Monoclinic Li4Si2TeSe4S from first principles

This crystal was built from Cu2SiS3 (Cmc21) by replacing 66.7% of the S by Se in an ordered pattern, then replacing Cu by Li, then replacing 50% of the S by Te in an ordered pattern.

How was it computed?
The geometry is from PBEsol (VASP, 520 eV cutoff) under symmetry constraints. Values from the hybrid HSE06 (VASP) follow a separate relaxation.

Computing times, on virtual CPUs of a shared Intel Xeon server
Method | k-points | One run
PBEsol (VASP) | 4×4×4 | not given
r2SCAN (GPAW) | 4×4×4 | 3.1 min on 4 CPUs
PBE0-1/3 (VASP) | 2×2×2 | not given
HSE06 (VASP) | 3×3×3 | not given
One run is the wall time to compute the 12-atom cell from scratch, at fixed geometry with those k-points, plus any analysis of its bands, orbitals and charges, which differs between methods. Semilocal runs correct the energies, forces and stresses of HSE06 (VASP) for a coarse k-mesh, and a single run's time leaves them out.

Spin-orbit coupling is left out of the properties listed below, though the crystal holds Te. The formation energy's elemental references include the S8 molecule. The HSE06 k-mesh is coarse, which can put its gap about 0.05 eV off.

What does the calculation predict?
Method | Band gap (eV) | Formation energy (eV/atom) | Volume per atom (Å³) | Mean static permittivity
PBEsol | 1.99 | −0.822 | 23.03 | 8.0
HSE06 | 3.00 | −0.946 | 23.43 | n/a

In PBEsol the gap is indirect; the valence edge is mainly Se p and Te p. PBE0-1/3 typically makes a semiconductor's gap 1.1 eV too wide. The hybrid PBE0-1/3 in the program VASP disagrees on the band gap, giving 4.20 eV.

What is known of its stability?
At 0 K, PBEsol finds no imaginary vibration at the zone centre. Its PBEsol energy of mixing from Li2SiSe2S and Li2SiTeSe2 in the Cmc21 structure is +11 meV/atom.

Where are the atoms?
The crystal is monoclinic (Cm). Its primitive cell in fractional coordinates:
a, b, c = 7.032, 7.032, 6.423 Å; α, β, γ = 88.47°, 91.53°, 60.62°
Si 0.6529 0.3471 0.4566
Si 0.3288 0.6712 0.9858
Te 0.661 0.339 0.8579
S 0.3557 0.6443 0.3361
Se 0.9566 0.357 0.3795
Se 0.0302 0.6605 0.8787
Se 0.643 0.0434 0.3795
Se 0.3395 0.9698 0.8787
Li 0.04 0.3178 0.0031
Li 0.9988 0.6887 0.482
Li 0.6822 0.96 0.0031
Li 0.3113 0.0012 0.482